Relaxed structures: FeCoPt

Films of FeCoPt with (11-20) faces were cut to different thicknesses. Each has the bulk's composition, and bare surfaces. The in-plane lattice was held at the bulk's, and all atoms relaxed.

The (11-20) surface of FeCoPt (P3m1), 4.0 Å film, spin-polarized, relaxed in PBEsol (VASP):
9
Lattice="6.2056 0 0 0 4.5896 0 0 0 15.6502" pbc="T T F"
Pt 2.05 3.82 6.481
Fe 4.24 0.679 6.652
Co 6.113 2.36 6.726
Co 6.188 0.074 7.825
Pt 2.096 1.515 7.825
Fe 4.141 3.051 7.825
Co 6.113 2.36 8.924
Fe 4.24 0.679 8.998
Pt 2.05 3.82 9.17

The (11-20) surface of FeCoPt (P3m1), 5.3 Å film, spin-polarized, relaxed in PBEsol (VASP):
12
Lattice="6.2056 0 0 0 4.5896 0 0 0 16.9753" pbc="T T F"
Pt 2.049 3.811 6.488
Fe 4.27 0.704 6.685
Co 6.096 2.369 6.856
Pt 2.093 1.514 7.702
Co 6.166 0.005 7.789
Fe 4.149 3.07 7.835
Fe 4.149 0.775 9.14
Co 6.166 2.3 9.186
Pt 2.093 3.809 9.273
Co 6.096 0.074 10.119
Fe 4.27 2.999 10.29
Pt 2.049 1.517 10.487

The (11-20) surface of FeCoPt (P3m1), 6.6 Å film, spin-polarized, relaxed in PBEsol (VASP):
15
Lattice="6.2056 0 0 0 4.5896 0 0 0 18.3004" pbc="T T F"
Pt 2.057 3.815 6.498
Fe 4.28 0.695 6.686
Co 6.1 2.39 6.833
Pt 2.096 1.509 7.718
Fe 4.172 3.055 7.845
Co 6.151 0.054 7.855
Fe 4.167 0.745 9.15
Co 6.128 2.242 9.15
Pt 2.049 3.809 9.15
Co 6.151 0.054 10.446
Fe 4.172 3.055 10.455
Pt 2.096 1.509 10.582
Co 6.1 2.39 11.468
Fe 4.28 0.695 11.614
Pt 2.057 3.815 11.803
